Relaxed structures: Nb4SSe7

In Nb4SSe7, every Nb atom was replaced by V, Ta or W. Each began in the structure of Nb4SSe7, and the atoms and the lattice relaxed within its symmetry.

Nb4SSe7 (P3m1), relaxed in PBE+D3(BJ) (VASP):
{"group": "P3m1", "cell": {"a": 3.407, "c": 24.416}, "sites": [["Nb", "1a", 0, 0, 0.2461], ["Nb", "1a", 0, 0, 0.7557], ["Nb", "1a", 0, 0, 0.9944], ["Nb", "1b", "1/3", "2/3", 0.5008], ["S", "1b", "1/3", "2/3", 0.9332], ["Se", "1a", 0, 0, 0.4317], ["Se", "1a", 0, 0, 0.57], ["Se", "1b", "1/3", "2/3", 0.0642], ["Se", "1c", "2/3", "1/3", 0.1775], ["Se", "1c", "2/3", "1/3", 0.3156], ["Se", "1c", "2/3", "1/3", 0.6863], ["Se", "1c", "2/3", "1/3", 0.8245]]}

W4SSe7 (P3m1), relaxed in PBE+D3(BJ) (VASP):
{"group": "P3m1", "cell": {"a": 3.27, "c": 25.518}, "sites": [["S", "1b", "1/3", "2/3", 0.935], ["Se", "1a", 0, 0, 0.4349], ["Se", "1a", 0, 0, 0.5673], ["Se", "1b", "1/3", "2/3", 0.0612], ["Se", "1c", "2/3", "1/3", 0.184], ["Se", "1c", "2/3", "1/3", 0.3165], ["Se", "1c", "2/3", "1/3", 0.6855], ["Se", "1c", "2/3", "1/3", 0.8179], ["W", "1a", 0, 0, 0.2502], ["W", "1a", 0, 0, 0.7518], ["W", "1a", 0, 0, 0.9946], ["W", "1b", "1/3", "2/3", 0.5011]]}

V4SSe7 (P3m1), held on the lattice of Nb4SSe7, spin-polarized, relaxed in PBE+D3(BJ) (VASP):
{"group": "P3m1", "cell": {"a": 3.408, "c": 24.415}, "sites": [["S", "1b", "1/3", "2/3", 0.9371], ["Se", "1a", 0, 0, 0.4369], ["Se", "1a", 0, 0, 0.5655], ["Se", "1b", "1/3", "2/3", 0.0587], ["Se", "1c", "2/3", "1/3", 0.1826], ["Se", "1c", "2/3", "1/3", 0.311], ["Se", "1c", "2/3", "1/3", 0.6916], ["Se", "1c", "2/3", "1/3", 0.82], ["V", "1a", 0, 0, 0.2465], ["V", "1a", 0, 0, 0.7561], ["V", "1a", 0, 0, 0.9927], ["V", "1b", "1/3", "2/3", 0.5012]]}
